Relaxed structures: SrMg5Zn2

One point defect at a time was put into SrMg5Zn2: Mg vacancy (10-fold site); Mg vacancy (9-fold site); Zn vacancy. The perfect cell has 24 atoms. Its lattice was held, and the atoms relaxed.

SrMg5Zn2 (Immm), relaxed in r2SCAN:
{"group": "Immm", "cell": {"a": 4.107, "b": 8.428, "c": 10.93}, "sites": [["Mg", "2d", 0, 0.5, 0], ["Mg", "8l", 0, 0.1889, 0.3454], ["Sr", "2a", 0, 0, 0], ["Zn", "4j", 0, 0.5, 0.2583]]}

SrMg5Zn2 (Immm), relaxed in PBEsol:
{"group": "Immm", "cell": {"a": 4.057, "b": 8.415, "c": 10.875}, "sites": [["Mg", "2d", 0, 0.5, 0], ["Mg", "8l", 0, 0.1908, 0.3469], ["Sr", "2a", 0, 0, 0], ["Zn", "4j", 0, 0.5, 0.2591]]}

A neutral Mg vacancy (10-fold site) in SrMg5Zn2 (Immm), 24-atom cell, relaxed in r2SCAN:
{"group": "Immm", "cell": {"a": 8.428, "b": 10.93, "c": 12.322}, "sites": [["Mg", "4j", 0, 0.5, 0.1678], ["Mg", "8n", 0.1873, 0.3466, 0], ["Mg", "16o", 0.1861, 0.3475, 0.3382], ["Sr", "2a", 0, 0, 0], ["Sr", "4i", 0, 0, 0.3304], ["Zn", "4h", 0, 0.2356, 0.5], ["Zn", "8l", 0, 0.2428, 0.1678]]}

A neutral Mg vacancy (10-fold site) in SrMg5Zn2 (Immm), 24-atom cell, relaxed in PBEsol:
{"group": "Immm", "cell": {"a": 8.415, "b": 10.875, "c": 12.171}, "sites": [["Mg", "4j", 0, 0.5, 0.1687], ["Mg", "8n", 0.1885, 0.3488, 0], ["Mg", "16o", 0.1874, 0.3496, 0.34], ["Sr", "2a", 0, 0, 0], ["Sr", "4i", 0, 0, 0.3301], ["Zn", "4h", 0, 0.2329, 0.5], ["Zn", "8l", 0, 0.2422, 0.1684]]}

A neutral Mg vacancy (9-fold site) in SrMg5Zn2 (Immm), 24-atom cell, relaxed in r2SCAN:
23
Lattice="0 -8.428 0 6.1608 -4.214 5.4649 -6.1608 4.214 5.4649" pbc="T T T"
Sr 0 -0.049 0
Mg -1.967 -5.829 1.757
Mg 1.967 -5.829 1.757
Zn 2.066 -8.439 2.628
Zn -2.066 -0.011 2.628
Zn 0 -4.122 2.77
Mg 0 -1.567 3.748
Mg 4.075 -10.024 3.826
Mg 4.117 -6.856 3.759
Mg -4.075 -1.596 3.826
Mg -4.117 1.572 3.759
Mg 1.974 -8.353 5.431
Sr -2.046 -4.216 5.446
Sr 2.046 -4.216 5.446
Mg -1.974 0.075 5.431
Mg 4.083 -6.835 7.104
Mg 0 -1.592 7.144
Mg -4.083 1.593 7.104
Mg 0 -6.867 7.332
Zn 0 -4.235 8.084
Zn 2.091 -8.443 8.285
Zn -2.091 -0.015 8.285
Mg 0 -4.226 10.905

A neutral Mg vacancy (9-fold site) in SrMg5Zn2 (Immm), 24-atom cell, relaxed in PBEsol:
23
Lattice="0 -8.4153 0 6.0855 -4.2077 5.4373 -6.0855 4.2077 5.4373" pbc="T T T"
Zn 2.025 -8.428 2.6
Zn -2.025 -0.013 2.6
Zn 0 -4.147 2.778
Mg 3.998 -10.02 3.833
Mg 4.073 -6.832 3.755
Mg -3.998 -1.604 3.833
Mg 0 -1.601 3.753
Mg -4.073 1.584 3.755
Mg 1.909 -8.292 5.389
Sr -2.017 -4.232 5.422
Sr 2.017 -4.232 5.422
Mg -1.909 0.124 5.389
Mg 4.041 -6.817 7.05
Mg -4.041 1.599 7.05
Mg 0 -1.602 7.087
Mg 4.131 -10.042 7.169
Mg -4.131 -1.627 7.169
Mg 0 -6.83 7.297
Zn 0 -4.224 8.048
Zn 2.066 -8.427 8.249
Zn -2.066 -0.012 8.249
Mg 0 -4.234 10.854
Sr 0 -0.038 10.865

A neutral Zn vacancy in SrMg5Zn2 (Immm), 24-atom cell, relaxed in r2SCAN:
{"group": "Imm2", "cell": {"a": 8.428, "b": 12.322, "c": 10.93}, "sites": [["Mg", "2a", 0, 0, 0.5102], ["Mg", "4c", 0.184, 0.5, 0.6421], ["Mg", "4c", 0.1847, 0.5, 0.3475], ["Mg", "4d", 0, 0.3234, 0.4959], ["Mg", "8e", 0.1876, 0.1542, 0.3427], ["Mg", "8e", 0.1905, 0.1688, 0.6603], ["Sr", "2b", 0, 0.5, 0.0056], ["Sr", "4d", 0, 0.1707, 0.9963], ["Zn", "2a", 0, 0, 0.7656], ["Zn", "4d", 0, 0.3258, 0.2438], ["Zn", "4d", 0, 0.3393, 0.7571]]}

A neutral Zn vacancy in SrMg5Zn2 (Immm), 24-atom cell, relaxed in PBEsol:
{"group": "Imm2", "cell": {"a": 8.415, "b": 12.171, "c": 10.875}, "sites": [["Mg", "2b", 0, 0.5, 0.5102], ["Mg", "4c", 0.1866, 0, 0.3478], ["Mg", "4c", 0.1878, 0, 0.6418], ["Mg", "4d", 0, 0.1754, 0.4961], ["Mg", "8e", 0.1887, 0.3456, 0.3445], ["Mg", "8e", 0.1917, 0.3308, 0.6587], ["Sr", "2a", 0, 0, 0.0059], ["Sr", "4d", 0, 0.3294, 0.996], ["Zn", "2b", 0, 0.5, 0.7658], ["Zn", "4d", 0, 0.16, 0.7578], ["Zn", "4d", 0, 0.1739, 0.2428]]}
